Relaxed structures: Sc3BiTe2

Films of Sc3BiTe2 with (110) faces were cut to different thicknesses. Each has the bulk's composition, and bare surfaces. Indices refer to the conventional cell of the ordered crystal (I4/mmm). The in-plane lattice was held at the bulk's, and all atoms relaxed.

Sc3BiTe2 (I4/mmm), relaxed in PBEsol:
{"group": "I4/mmm", "cell": {"a": 4.136, "c": 17.543}, "sites": [["Bi", "2a", 0, 0, 0], ["Sc", "2b", 0, 0, 0.5], ["Sc", "4e", 0, 0, 0.1684], ["Te", "4e", 0, 0, 0.3337]]}

Sc3BiTe2 (I4/mmm), relaxed in r2SCAN+D3(BJ)-ATM:
{"group": "I4/mmm", "cell": {"a": 4.17, "c": 17.69}, "sites": [["Bi", "2a", 0, 0, 0], ["Sc", "2b", 0, 0, 0.5], ["Sc", "4e", 0, 0, 0.1668], ["Te", "4e", 0, 0, 0.3329]]}

The (110) surface of Sc3BiTe2 (I4/mmm), 5.8 Å film, relaxed in r2SCAN:
12
Lattice="5.929 0 0 -2.9645 8.8949 0 0 0 15.9247" pbc="T T F"
Bi 2.965 0 6.055
Te 0 3.017 6.226
Te 2.965 5.878 6.226
Sc 2.965 2.861 6.82
Sc 0 6.034 6.82
Sc 0 0 6.874
Sc 2.965 0 9.051
Sc 0 2.861 9.105
Sc 2.965 6.034 9.105
Te 2.965 3.017 9.699
Te 0 5.878 9.699
Bi 0 0 9.87

The (110) surface of Sc3BiTe2 (I4/mmm), 5.8 Å film, relaxed in PBEsol:
12
Lattice="5.8498 0 0 -2.9249 8.7716 0 0 0 15.9247" pbc="T T F"
Bi 2.925 0 6.088
Te 0 2.956 6.217
Te 2.925 5.815 6.217
Sc 2.925 2.875 6.844
Sc 0 5.897 6.844
Sc 0 0 6.871
Sc 2.925 0 9.053
Sc 0 2.875 9.08
Sc 2.925 5.897 9.08
Te 2.925 2.956 9.707
Te 0 5.815 9.707
Bi 0 0 9.837

The (110) surface of Sc3BiTe2 (I4/mmm), 5.8 Å film, relaxed in r2SCAN+D3(BJ)-ATM:
12
Lattice="5.8976 0 0 -2.9488 8.8455 0 0 0 15.9247" pbc="T T F"
Bi 2.949 0 6.056
Te 0 2.998 6.222
Te 2.949 5.847 6.222
Sc 2.949 2.854 6.824
Sc 0 5.992 6.824
Sc 0 0 6.876
Sc 2.949 0 9.049
Sc 0 2.854 9.101
Sc 2.949 5.992 9.101
Te 2.949 2.998 9.703
Te 0 5.847 9.703
Bi 0 0 9.869

The (110) surface of Sc3BiTe2 (I4/mmm), 8.8 Å film, relaxed in r2SCAN:
18
Lattice="5.929 0 0 -2.9645 8.8949 0 0 0 18.8495" pbc="T T F"
Bi 2.965 0 6.185
Te 0 2.999 6.326
Te 2.965 5.896 6.326
Sc 0 0 6.614
Sc 2.965 2.899 6.677
Sc 0 5.996 6.677
Bi 0 0 9.425
Sc 2.965 0 9.425
Sc 0 2.965 9.425
Te 2.965 2.969 9.425
Te 0 5.926 9.425
Sc 2.965 5.929 9.425
Sc 0 0 12.235
Sc 2.965 2.899 12.173
Sc 0 5.996 12.173
Te 0 2.999 12.524
Te 2.965 5.896 12.524
Bi 2.965 0 12.664

The (110) surface of Sc3BiTe2 (I4/mmm), 8.8 Å film, relaxed in PBEsol:
18
Lattice="5.8498 0 0 -2.9249 8.7716 0 0 0 18.8495" pbc="T T F"
Bi 2.925 0 6.228
Te 0 2.949 6.362
Te 2.925 5.823 6.362
Sc 0 0 6.639
Sc 2.925 2.884 6.704
Sc 0 5.888 6.704
Bi 0 0 9.425
Sc 2.925 0 9.425
Sc 0 2.942 9.425
Te 2.925 2.918 9.425
Sc 2.925 5.829 9.425
Te 0 5.854 9.425
Sc 2.925 2.884 12.145
Sc 0 5.888 12.145
Sc 0 0 12.211
Te 0 2.949 12.487
Te 2.925 5.823 12.487
Bi 2.925 0 12.622

The (110) surface of Sc3BiTe2 (I4/mmm), 8.8 Å film, relaxed in r2SCAN+D3(BJ)-ATM:
18
Lattice="5.8976 0 0 -2.9488 8.8455 0 0 0 18.8495" pbc="T T F"
Bi 2.949 0 6.191
Te 0 2.981 6.332
Te 2.949 5.865 6.332
Sc 0 0 6.621
Sc 2.949 2.887 6.684
Sc 0 5.958 6.684
Bi 0 0 9.425
Sc 2.949 0 9.425
Sc 0 2.951 9.425
Te 2.949 2.951 9.425
Te 0 5.894 9.425
Sc 2.949 5.894 9.425
Sc 0 0 12.228
Sc 2.949 2.887 12.165
Sc 0 5.958 12.165
Te 0 2.981 12.517
Te 2.949 5.865 12.517
Bi 2.949 0 12.658

The (110) surface of Sc3BiTe2 (I4/mmm), 11.7 Å film, relaxed in r2SCAN:
24
Lattice="5.929 0 0 -2.9645 8.8949 0 0 0 21.7742" pbc="T T F"
Bi 2.965 0 6.067
Te 0 3.008 6.192
Te 2.965 5.887 6.192
Sc 0 0 6.717
Sc 2.965 2.903 6.734
Sc 0 5.992 6.734
Sc 2.965 0 9.127
Sc 0 2.939 9.128
Sc 2.965 5.956 9.128
Bi 0 0 9.593
Te 2.965 2.988 9.564
Te 0 5.907 9.564
Bi 2.965 0 12.181
Te 0 2.988 12.21
Te 2.965 5.907 12.21
Sc 0 0 12.647
Sc 2.965 2.939 12.646
Sc 0 5.956 12.646
Sc 0 2.903 15.041
Sc 2.965 5.992 15.041
Sc 2.965 0 15.057
Te 2.965 3.008 15.582
Te 0 5.887 15.582
Bi 0 0 15.708

The (110) surface of Sc3BiTe2 (I4/mmm), 11.7 Å film, relaxed in PBEsol:
24
Lattice="5.8498 0 0 -2.9249 8.7716 0 0 0 21.7742" pbc="T T F"
Bi 2.925 0 6.097
Te 0 2.956 6.221
Te 2.925 5.816 6.221
Sc 0 0 6.783
Sc 2.925 2.89 6.803
Sc 0 5.881 6.803
Sc 2.925 0 9.113
Sc 0 2.925 9.126
Sc 2.925 5.846 9.126
Bi 0 0 9.646
Te 2.925 2.933 9.618
Te 0 5.838 9.618
Bi 2.925 0 12.128
Te 0 2.933 12.156
Te 2.925 5.838 12.156
Sc 2.925 2.925 12.648
Sc 0 5.846 12.648
Sc 0 0 12.661
Sc 2.925 0 14.992
Sc 0 2.89 14.971
Sc 2.925 5.881 14.971
Te 2.925 2.956 15.553
Te 0 5.816 15.553
Bi 0 0 15.677

The (110) surface of Sc3BiTe2 (I4/mmm), 11.7 Å film, relaxed in r2SCAN+D3(BJ)-ATM:
24
Lattice="5.8976 0 0 -2.9488 8.8455 0 0 0 21.7742" pbc="T T F"
Bi 2.949 0 6.078
Te 0 2.989 6.202
Te 2.949 5.856 6.202
Sc 0 0 6.733
Sc 2.949 2.894 6.753
Sc 0 5.952 6.753
Sc 2.949 0 9.131
Sc 0 2.929 9.133
Sc 2.949 5.917 9.133
Bi 0 0 9.603
Te 2.949 2.969 9.579
Te 0 5.877 9.579
Bi 2.949 0 12.171
Te 0 2.969 12.195
Te 2.949 5.877 12.195
Sc 0 0 12.643
Sc 2.949 2.929 12.642
Sc 0 5.917 12.642
Sc 2.949 0 15.041
Sc 0 2.894 15.021
Sc 2.949 5.952 15.021
Te 2.949 2.989 15.572
Te 0 5.856 15.572
Bi 0 0 15.696
